Computed properties of CaYPd2As2 (P-3m1)

CaYPd2As2 was modelled from CaLaPd2As2 (P-3m1) by replacing La by Y.

How was it computed?
PBEsol: plane-wave DFT (VASP), gave the structure
PET-OMat-S: machine-learned potential, relaxed for itself
r2SCAN: meta-GGA DFT (VASP), relaxed for itself

Computing times, on virtual CPUs of a shared Intel Xeon server
Method | k-points | One run
PBEsol (VASP) | 10×10×5 | 1.8 min on 1 CPU
TM (VASP) | 10×10×5 | 6.5 min on 12 CPUs
r2SCAN (VASP) | 10×10×5 | 76 s on 6 CPUs
PET-OMat-S | n/a | under 1 s on 1 CPU
One run is the wall time to compute the 6-atom cell from scratch, at fixed geometry with those k-points, plus any analysis of its bands, orbitals and charges, which differs between methods.

The density of states is a broadened average over interpolated bands, and can be 20% or more from the value at the Fermi level itself.

What does the calculation predict?
Property | PBEsol | PET-OMat-S | r2SCAN
Formation energy (eV/atom) | −1.098 | −1.076 | −1.213
Volume per atom (Å³) | 20.24 | 21.26 | 20.81
Bulk modulus (GPa) | n/a | 78 | n/a
Density of states at E_F (states/eV per atom) | 0.37 | n/a | 0.25

It has no band gap in PBEsol, and the states at the Fermi level are mainly Pd d and As p.

What is known of its stability?
At 0 K, PET-OMat-S finds no imaginary vibration in a supercell of 24 atoms.

Where are the atoms?
The crystal is trigonal (P-3m1). Its primitive cell in JSON:
{"lattice_angstrom": [[4.2266, 0.0, 0.0], [-2.1133, 3.6604, 0.0], [0.0, 0.0, 7.8504]], "species": ["Ca", "As", "As", "Pd", "Pd", "Y"], "fractional": [[0.0, 0.0, 0.0], [0.3333, 0.6667, 0.739], [0.6667, 0.3333, 0.261], [0.3333, 0.6667, 0.2572], [0.6667, 0.3333, 0.7428], [0.0, 0.0, 0.5]]}